Relaxed structures: Si2GeSn

Biaxial strain was applied to Si2GeSn in the (001) plane. Positive strain is tensile. Indices refer to the conventional cell of the ordered crystal (Pmm2). On the tetragonal axes of the simpler crystal in which Si and Ge aren't told apart, (001) is of the type {001}. The atoms and the rest of the lattice relaxed, so that the only stress is the imposed one.

Si2GeSn (Pmm2), -0.8% biaxial strain in the (001) plane, relaxed in PBE (ABINIT):
{"group": "Pmm2", "cell": {"a": 4.063, "b": 4.089, "c": 5.895}, "sites": [["Ge", "1c", 0.5, 0, 0.7755], ["Si", "1b", 0, 0.5, 0.2253], ["Si", "1d", 0.5, 0.5, 0.0051], ["Sn", "1a", 0, 0, 0.494]]}

Si2GeSn (Pmm2), -1.6% biaxial strain in the (001) plane, relaxed in PBE (ABINIT):
{"group": "Pmm2", "cell": {"a": 4.03, "b": 4.056, "c": 5.93}, "sites": [["Ge", "1c", 0.5, 0, 0.7755], ["Si", "1b", 0, 0.5, 0.2253], ["Si", "1d", 0.5, 0.5, 0.0051], ["Sn", "1a", 0, 0, 0.4941]]}

Si2GeSn (Pmm2), -2.4% biaxial strain in the (001) plane, relaxed in PBE (ABINIT):
{"group": "Pmm2", "cell": {"a": 3.997, "b": 4.023, "c": 5.967}, "sites": [["Ge", "1c", 0.5, 0, 0.7757], ["Si", "1b", 0, 0.5, 0.2252], ["Si", "1d", 0.5, 0.5, 0.0051], ["Sn", "1a", 0, 0, 0.494]]}

Si2GeSn (Pmm2), -2.4% biaxial strain in the (001) plane, other dimensions held, relaxed in PBE (ABINIT):
{"group": "Pmm2", "cell": {"a": 3.997, "b": 4.023, "c": 5.859}, "sites": [["Ge", "1c", 0.5, 0, 0.776], ["Si", "1b", 0, 0.5, 0.2249], ["Si", "1d", 0.5, 0.5, 0.005], ["Sn", "1a", 0, 0, 0.4941]]}
